Relaxed structures: Ta2GaSi

In Ta2GaSi, every Ta atom was replaced by Ti, V, Nb or Mo. Each began in the structure of Ta2GaSi, and the atoms and the lattice relaxed within its symmetry.

Ta2GaSi (P63/mmc), relaxed in PBEsol (GPAW):
{"group": "P6_3/mmc", "cell": {"a": 3.511, "c": 12.9}, "sites": [["Ga", "2c", "1/3", "2/3", 0.25], ["Si", "2a", 0, 0, 0], ["Ta", "4f", "1/3", "2/3", 0.6106]]}

Ti2GaSi (P63/mmc), unstable to distortion according to a learned potential, relaxed in r2SCAN (VASP):
{"group": "P6_3/mmc", "cell": {"a": 3.409, "c": 13.657}, "sites": [["Ga", "2c", "1/3", "2/3", 0.25], ["Si", "2a", 0, 0, 0], ["Ti", "4f", "1/3", "2/3", 0.6108]]}

V2GaSi (P63/mmc), relaxed in PBEsol (GPAW):
{"group": "P6_3/mmc", "cell": {"a": 3.298, "c": 12.577}, "sites": [["Ga", "2c", "1/3", "2/3", 0.25], ["Si", "2a", 0, 0, 0], ["V", "4f", "1/3", "2/3", 0.6091]]}

Nb2GaSi (P63/mmc), relaxed in PBEsol (GPAW):
{"group": "P6_3/mmc", "cell": {"a": 3.504, "c": 12.984}, "sites": [["Ga", "2c", "1/3", "2/3", 0.25], ["Nb", "4f", "1/3", "2/3", 0.6096], ["Si", "2a", 0, 0, 0]]}

Mo2GaSi (P63/mmc), relaxed in PBEsol (GPAW):
{"group": "P6_3/mmc", "cell": {"a": 3.503, "c": 11.931}, "sites": [["Ga", "2c", "1/3", "2/3", 0.25], ["Mo", "4f", "1/3", "2/3", 0.6076], ["Si", "2a", 0, 0, 0]]}

V2GaSi (P63/mmc), held on the lattice of Ta2GaSi, relaxed in r2SCAN (VASP):
{"group": "P6_3/mmc", "cell": {"a": 3.545, "c": 12.795}, "sites": [["Ga", "2c", "1/3", "2/3", 0.25], ["Si", "2a", 0, 0, 0], ["V", "4f", "1/3", "2/3", 0.6064]]}

V2GaSi (P63/mmc), held on the lattice of Ta2GaSi, relaxed in PBEsol (GPAW):
{"group": "P6_3/mmc", "cell": {"a": 3.511, "c": 12.901}, "sites": [["Ga", "2c", "1/3", "2/3", 0.25], ["Si", "2a", 0, 0, 0], ["V", "4f", "1/3", "2/3", 0.6046]]}
